Relaxed structures: InGa2Al3N6

Biaxial strain was applied to InGa2Al3N6 in the (11-20) plane. Positive strain is tensile. Indices refer to the conventional cell of the ordered crystal (P3m1). The atoms and the rest of the lattice relaxed, so that the only stress is the imposed one.

InGa2Al3N6 (P3m1), -0.8% biaxial strain in the (11-20) plane, relaxed in PBEsol (VASP):
{"group": "Cm", "cell": {"a": 5.496, "b": 3.217, "c": 15.518, "beta": 90.0}, "sites": [["Al", "2a", 0.1668, 0.5, 0.4851], ["Al", "2a", 0.1671, 0.5, 0.17], ["Al", "2a", 0.333, 0, 0.3277], ["Ga", "2a", 0.1671, 0.5, 0.8431], ["Ga", "2a", 0.333, 0, 0.0086], ["In", "2a", 0.3324, 0, 0.6639], ["N", "2a", 0.1679, 0.5, 0.2913], ["N", "2a", 0.1681, 0.5, 0.9685], ["N", "2a", 0.1684, 0.5, 0.6053], ["N", "2a", 0.3319, 0, 0.449], ["N", "2a", 0.3321, 0, 0.8034], ["N", "2a", 0.3321, 0, 0.1342]]}

InGa2Al3N6 (P3m1), -1.6% biaxial strain in the (11-20) plane, relaxed in PBEsol (VASP):
{"group": "Cm", "cell": {"a": 5.452, "b": 3.237, "c": 15.392, "beta": 90.0}, "sites": [["Al", "2a", 0.1669, 0.5, 0.4847], ["Al", "2a", 0.1675, 0.5, 0.1698], ["Al", "2a", 0.3326, 0, 0.3274], ["Ga", "2a", 0.1678, 0.5, 0.8429], ["Ga", "2a", 0.3327, 0, 0.0085], ["In", "2a", 0.3314, 0, 0.6637], ["N", "2a", 0.1693, 0.5, 0.2916], ["N", "2a", 0.1698, 0.5, 0.9688], ["N", "2a", 0.1703, 0.5, 0.6053], ["N", "2a", 0.3302, 0, 0.4491], ["N", "2a", 0.3307, 0, 0.1345], ["N", "2a", 0.3308, 0, 0.8036]]}

InGa2Al3N6 (P3m1), -2.4% biaxial strain in the (11-20) plane, relaxed in PBEsol (VASP):
{"group": "Cm", "cell": {"a": 5.408, "b": 3.259, "c": 15.267, "beta": 90.0}, "sites": [["Al", "2a", 0.167, 0.5, 0.4842], ["Al", "2a", 0.168, 0.5, 0.1696], ["Al", "2a", 0.332, 0, 0.3271], ["Ga", "2a", 0.1685, 0.5, 0.8427], ["Ga", "2a", 0.3324, 0, 0.0083], ["In", "2a", 0.3303, 0, 0.6634], ["N", "2a", 0.1709, 0.5, 0.2919], ["N", "2a", 0.1717, 0.5, 0.9692], ["N", "2a", 0.1724, 0.5, 0.6054], ["N", "2a", 0.3283, 0, 0.4493], ["N", "2a", 0.3292, 0, 0.1349], ["N", "2a", 0.3294, 0, 0.8039]]}

InGa2Al3N6 (P3m1), -2.4% biaxial strain in the (11-20) plane, other dimensions held, relaxed in PBEsol (VASP):
{"group": "Cm", "cell": {"a": 5.408, "b": 3.199, "c": 15.267, "beta": 90.0}, "sites": [["Al", "2a", 0.1669, 0.5, 0.4843], ["Al", "2a", 0.1675, 0.5, 0.1698], ["Al", "2a", 0.3325, 0, 0.3273], ["Ga", "2a", 0.1678, 0.5, 0.8431], ["Ga", "2a", 0.3327, 0, 0.0086], ["In", "2a", 0.3316, 0, 0.6641], ["N", "2a", 0.169, 0.5, 0.2916], ["N", "2a", 0.1695, 0.5, 0.9689], ["N", "2a", 0.1699, 0.5, 0.605], ["N", "2a", 0.3305, 0, 0.449], ["N", "2a", 0.331, 0, 0.1346], ["N", "2a", 0.3311, 0, 0.8038]]}
